Computed properties of Ge6TeSe2S3 (P1)

This crystal was derived from GeTe (R3m) by replacing 83.3% of the Te by Se in an ordered pattern, then replacing 60% of the Se by S in an ordered pattern.

How was it computed?
The geometry is from PBEsol (GPAW, 450 eV cutoff).

Computing times, on virtual CPUs of a shared Intel Xeon server
Method | k-points | One run
PBEsol (GPAW) | 5×5×4 | 5.6 min on 2 CPUs
PBE0 (VASP) | 3×3×2 | not given
One run is the wall time to compute the 12-atom cell from scratch, at fixed geometry with those k-points, plus any analysis of its bands, orbitals and charges, which differs between methods.

Spin-orbit coupling is left out of the properties listed below, though the crystal holds Te. The formation energy's elemental references include the S8 molecule.

Where are the atoms?
The crystal is triclinic (P1). Its primitive cell in extended XYZ format, in Å:
12
Lattice="-3.877 -4.4718 -3.2945 1.9243 5.613 -3.3081 5.8243 -3.3749 0.017" pbc="T T T"
Ge 3.831 -2.196 -6.5
Ge 0.084 2.387 -3.331
Ge -1.935 -1.285 -3.261
Ge 3.927 2.174 -3.221
Ge 1.763 -1.113 -3.325
Ge 0.092 -4.45 -3.192
Te 3.885 -2.223 -1.85
S 3.881 -0.023 -5.2
S 1.917 -3.318 -5.216
S -0.018 -2.188 -1.932
Se 0.016 0.013 -5.173
Se 1.894 1.08 -1.869

Ge has 3 S at 2.49 to 3.12, 2 Se at 2.64 to 3.05 and 1 Te at 2.79 to 2.98 Å.

What is known of its stability?
Its PBEsol energy of mixing from Ge6TeSe5 and Ge6TeS5 in the Cm structure is +5 meV/atom.

What does the calculation predict?
Band gap (eV): PBEsol gives 0.19
Formation energy (eV/atom): PBEsol gives −0.229
Volume per atom (Å³): PBEsol gives 21.53

The PBEsol gap is so narrow that the bands may be crossed or inverted. Local-orbital rev-vdW-DF2 in the program CP2K disagrees on the volume per atom, giving 23.75 Å³. The machine-learned potential PET-MAD-S 1.6 has no result, as it relaxes the crystal to another structure.